Nd2Co15Ga2 (R-3m)

The starting structure is Materials Project mp-1190065.

VASP relaxed the atoms and the lattice in PBE, with PBE PAW potentials (Co, Ga_d, Nd_3), a 520 eV cutoff, Gaussian smearing of 0.1 eV and 4×4×4 k-points along the computed cell's own vectors. The spins are collinear and spin–orbit coupling is left out, so no moment has an orbital part. An atom's moment is the part within a sphere round it, so the atoms' moments needn't add up to the cell's. In a test, such moments on V to Ni lay typically 0.2 to 0.4 μB from measured ordered moments.

Computing times, on virtual CPUs of a shared Intel Xeon server
Method | k-points | Work | Runs | Total CPU time
PBE (VASP) | 4×4×4 | 1 cell of 19 atoms, relaxed | 2 | 31 min
A total includes any relaxation, mostly from another method's geometry, and further runs for band edges, spin states, other properties or references, whose cells and meshes can differ.

The 4f electrons of Nd are frozen in the core, as in Nd³⁺, so no computed moment includes theirs. By Hund's rules the free ion has 3.27 μB, from spin and orbit together, and a crystal's field can lower that. The PBE formation energy is against the pure elements, each relaxed by the same method, and has no fitted corrections. In a test on known compounds, such values lay typically 0.05 eV per atom from measured enthalpies, and over 0.18 in one case of ten. It doesn't show whether the crystal is stable against other compounds.

Net spin moment of the 19-atom cell, without the 4f electrons of Nd: PBE gives 20.87 μB
Formation energy: PBE gives −0.077 eV/atom
Volume: PBE gives 13.30 Å³ per atom

In PBE the state given has parallel spins, and no gap or one of under 0.1 eV. Its spins started with sizes of 2.5 μB on Co. The crystal was relaxed from a start with parallel spins. No other order was tried, so the true one is left open. The relaxation kept the symmetry of the atoms and their starting spins. Any distortions of under 0.02 Å were then averaged out.

The crystal is trigonal, R-3m (No. 166, hexagonal axes), with a = 8.440 Å, c = 12.285 Å. These and the sites are of the conventional cell, and the computed one has 19 atoms.

Element | Site | Position | Spin moment in PBE, without the 4f electrons of Nd (μB)
Co | 9d | 0, 1/2, 1/2 | 1.43
Co | 18f | 0, 0.2857, 0 | 1.54
Co | 18h | 0.5008, 0.0016, 0.1510 | 1.42
Ga | 6c | 0, 0, 0.1061 | −0.05
Nd | 6c | 0, 0, 0.3514 | −0.20